Relaxed structures: PtSeTe

One point defect at a time was put into PtSeTe: Se vacancy; Pt-on-Se antisite; Se-on-Pt antisite. The perfect cell has 24 atoms. Its lattice was held, and the atoms relaxed.

A neutral Se vacancy in PtSeTe (P21/m), 24-atom cell, relaxed in PBEsol (VASP):
23
Lattice="-4.9765 0 -6.7238 5.0515 0 -6.7869 5.014 -7.8309 -0.0315" pbc="T T T"
Pt 5.079 -6.905 -11.928
Te 3.826 -4.894 -10.819
Te -1.308 -1.04 -10.682
Te 6.395 -6.878 -9.64
Te 1.363 -2.975 -9.484
Pt -0.051 -4.894 -8.388
Pt 5.073 -4.894 -8.432
Pt 0.015 -0.992 -8.379
Se 3.808 -6.844 -7.351
Se 3.808 -2.944 -7.351
Se 8.819 -6.819 -7.336
Se -1.209 -2.969 -7.273
Se 6.351 -4.894 -6.238
Se -3.707 -0.961 -6.16
Se 1.307 -0.997 -6.192
Pt 5.082 -6.852 -5.137
Pt 0.028 -2.883 -5.141
Pt 5.082 -2.936 -5.137
Te 3.674 -4.894 -4.077
Te -1.345 -0.918 -3.926
Te 1.343 -2.91 -2.853
Te 6.34 -6.813 -2.76
Pt -0.022 -0.966 -1.624

A neutral Pt-on-Se antisite in PtSeTe (P21/m), 24-atom cell, relaxed in PBEsol (VASP):
24
Lattice="-4.9765 0 -6.7238 5.0515 0 -6.7869 5.014 -7.8309 -0.0315" pbc="T T T"
Pt 5.156 -6.858 -11.904
Te 3.821 -4.894 -10.789
Te -1.277 -0.975 -10.715
Te 6.39 -6.874 -9.558
Te 1.32 -2.986 -9.531
Pt 5.041 -4.894 -8.413
Pt -0.002 -0.993 -8.375
Pt 0.022 -4.894 -8.318
Se 3.705 -6.776 -7.312
Se 8.851 -6.815 -7.331
Se -1.177 -2.974 -7.267
Se 3.705 -3.013 -7.312
Pt 1.664 -4.894 -6.196
Se 6.305 -4.894 -6.223
Se -3.699 -0.979 -6.161
Se 1.315 -0.979 -6.193
Pt 5.037 -6.85 -5.159
Pt 5.037 -2.938 -5.159
Pt 0.105 -2.931 -5.117
Te 3.466 -4.894 -4.318
Te -1.314 -0.983 -3.959
Te 6.296 -6.802 -2.807
Te 1.339 -2.915 -2.771
Pt -0.04 -0.964 -1.62

A neutral Se-on-Pt antisite in PtSeTe (P21/m), 24-atom cell, relaxed in PBEsol (VASP):
24
Lattice="-4.9765 0 -6.7238 5.0515 0 -6.7869 5.014 -7.8309 -0.0315" pbc="T T T"
Pt 5.085 -6.846 -11.947
Te 3.547 -4.894 -11.01
Te -1.269 -0.991 -10.735
Te 6.418 -6.871 -9.63
Te 1.412 -2.918 -9.521
Pt 0.034 -4.894 -8.395
Se 4.894 -4.894 -8.4
Pt 0.019 -0.972 -8.38
Se 8.789 -6.862 -7.4
Se -1.239 -2.926 -7.337
Se 3.706 -6.993 -7.219
Se 3.706 -2.795 -7.219
Se 1.324 -4.894 -6.214
Se -3.671 -0.95 -6.156
Se 1.343 -1.007 -6.187
Se 6.534 -4.894 -6.086
Pt 0.034 -2.942 -5.16
Pt 5.121 -6.86 -5.128
Pt 5.121 -2.928 -5.128
Te 3.733 -4.894 -4.009
Te -1.306 -0.966 -3.98
Te 6.388 -6.87 -2.797
Te 1.367 -2.917 -2.843
Pt -0.019 -0.986 -1.625
